Relaxed structures: TaNi2Ga

In TaNi2Ga, every Ga atom was replaced by Al, In or Pb. Each began in the structure of TaNi2Ga, and the atoms and the lattice relaxed within its symmetry.

TaNi2Al (Fm-3m), relaxed in PBEsol (VASP):
{"group": "Fm-3m", "cell": {"a": 5.92}, "sites": [["Al", "4a", 0, 0, 0], ["Ni", "8c", 0.25, 0.25, 0.25], ["Ta", "4b", 0, 0, 0.5]]}

TaNi2Al (Fm-3m), relaxed in LDA (Quantum ESPRESSO):
{"group": "Fm-3m", "cell": {"a": 5.866}, "sites": [["Al", "4a", 0, 0, 0], ["Ni", "8c", 0.25, 0.25, 0.25], ["Ta", "4b", 0, 0, 0.5]]}

TaNi2In (Fm-3m), relaxed in LDA (Quantum ESPRESSO):
{"group": "Fm-3m", "cell": {"a": 6.036}, "sites": [["In", "4a", 0, 0, 0], ["Ni", "8c", 0.25, 0.25, 0.25], ["Ta", "4b", 0, 0, 0.5]]}

TaNi2Pb (Fm-3m), unstable to distortion according to a learned potential, relaxed in LDA (Quantum ESPRESSO):
{"group": "Fm-3m", "cell": {"a": 6.141}, "sites": [["Ni", "8c", 0.25, 0.25, 0.25], ["Pb", "4a", 0, 0, 0], ["Ta", "4b", 0, 0, 0.5]]}

TaNi2Al (Fm-3m), held on the lattice of TaNi2Ga, spin-polarized, relaxed in PBEsol (VASP):
{"group": "Fm-3m", "cell": {"a": 5.905}, "sites": [["Al", "4a", 0, 0, 0], ["Ni", "8c", 0.25, 0.25, 0.25], ["Ta", "4b", 0, 0, 0.5]]}

TaNi2Al (Fm-3m), held on the lattice of TaNi2Ga, spin-polarized, relaxed in LDA (Quantum ESPRESSO):
{"group": "Fm-3m", "cell": {"a": 5.851}, "sites": [["Al", "4a", 0, 0, 0], ["Ni", "8c", 0.25, 0.25, 0.25], ["Ta", "4b", 0, 0, 0.5]]}
